Relaxed structures: NbPd2

In NbPd2, one Nb atom in 9 was replaced by V, Mn or Zr. All runs used one cell of 27 atoms, in which the atoms and the lattice relaxed.

V substituting for Nb in NbPd2 (Immm), 1 in 9, relaxed in r2SCAN:
{"group": "Immm", "cell": {"a": 8.394, "b": 8.44, "c": 11.752}, "sites": [["Nb", "4g", 0, 0.3233, 0], ["Nb", "4i", 0, 0, 0.3341], ["Nb", "8l", 0, 0.3343, 0.3326], ["Pd", "4e", 0.1681, 0.5, 0.5], ["Pd", "8m", 0.1657, 0.5, 0.1644], ["Pd", "8n", 0.1661, 0.1678, 0.5], ["Pd", "16o", 0.1656, 0.1649, 0.1663], ["V", "2a", 0, 0, 0]]}

V substituting for Nb in NbPd2 (Immm), 1 in 9, relaxed in PBEsol:
{"group": "Immm", "cell": {"a": 8.329, "b": 8.367, "c": 11.704}, "sites": [["Nb", "4g", 0, 0.3251, 0], ["Nb", "4i", 0, 0, 0.3338], ["Nb", "8l", 0, 0.334, 0.3328], ["Pd", "4e", 0.168, 0.5, 0.5], ["Pd", "8m", 0.1659, 0.5, 0.165], ["Pd", "8n", 0.1661, 0.1674, 0.5], ["Pd", "16o", 0.1654, 0.1651, 0.166], ["V", "2a", 0, 0, 0]]}

Mn substituting for Nb in NbPd2 (Immm), 1 in 9, spin-polarized, relaxed in r2SCAN:
{"group": "Immm", "cell": {"a": 8.429, "b": 8.527, "c": 11.652}, "sites": [["Mn", "2a", 0, 0, 0], ["Nb", "4g", 0, 0.3312, 0], ["Nb", "4i", 0, 0, 0.3331], ["Nb", "8l", 0, 0.3326, 0.3327], ["Pd", "4e", 0.164, 0.5, 0.5], ["Pd", "8m", 0.1653, 0.5, 0.1656], ["Pd", "8n", 0.1657, 0.1667, 0.5], ["Pd", "16o", 0.166, 0.1668, 0.1659]]}

Mn substituting for Nb in NbPd2 (Immm), 1 in 9, spin-polarized, relaxed in PBEsol:
{"group": "Immm", "cell": {"a": 8.343, "b": 8.399, "c": 11.644}, "sites": [["Mn", "2a", 0, 0, 0], ["Nb", "4g", 0, 0.3238, 0], ["Nb", "4i", 0, 0, 0.3342], ["Nb", "8l", 0, 0.3338, 0.332], ["Pd", "4e", 0.1655, 0.5, 0.5], ["Pd", "8m", 0.1649, 0.5, 0.1636], ["Pd", "8n", 0.1656, 0.1678, 0.5], ["Pd", "16o", 0.166, 0.1653, 0.1662]]}

Zr substituting for Nb in NbPd2 (Immm), 1 in 9, relaxed in r2SCAN:
{"group": "Immm", "cell": {"a": 8.452, "b": 8.562, "c": 11.734}, "sites": [["Nb", "4g", 0, 0.3453, 0], ["Nb", "4i", 0, 0, 0.3315], ["Nb", "8l", 0, 0.331, 0.3342], ["Pd", "4e", 0.1635, 0.5, 0.5], ["Pd", "8m", 0.1668, 0.5, 0.17], ["Pd", "8n", 0.1664, 0.165, 0.5], ["Pd", "16o", 0.1668, 0.1691, 0.1662], ["Zr", "2a", 0, 0, 0]]}

Zr substituting for Nb in NbPd2 (Immm), 1 in 9, relaxed in PBEsol:
{"group": "Immm", "cell": {"a": 8.383, "b": 8.465, "c": 11.711}, "sites": [["Nb", "4g", 0, 0.3433, 0], ["Nb", "4i", 0, 0, 0.3319], ["Nb", "8l", 0, 0.3318, 0.334], ["Pd", "4e", 0.1637, 0.5, 0.5], ["Pd", "8m", 0.1667, 0.5, 0.1691], ["Pd", "8n", 0.1664, 0.1656, 0.5], ["Pd", "16o", 0.1669, 0.1687, 0.1666], ["Zr", "2a", 0, 0, 0]]}

Zr substituting for Nb in NbPd2 (Immm), 1 in 9, relaxed in HSE06:
{"group": "Immm", "cell": {"a": 8.442, "b": 8.595, "c": 11.619}, "sites": [["Nb", "4g", 0, 0.3482, 0], ["Nb", "4i", 0, 0, 0.3307], ["Nb", "8l", 0, 0.3286, 0.3346], ["Pd", "4e", 0.1625, 0.5, 0.5], ["Pd", "8m", 0.1661, 0.5, 0.1719], ["Pd", "8n", 0.166, 0.1637, 0.5], ["Pd", "16o", 0.1661, 0.1697, 0.1656], ["Zr", "2a", 0, 0, 0]]}
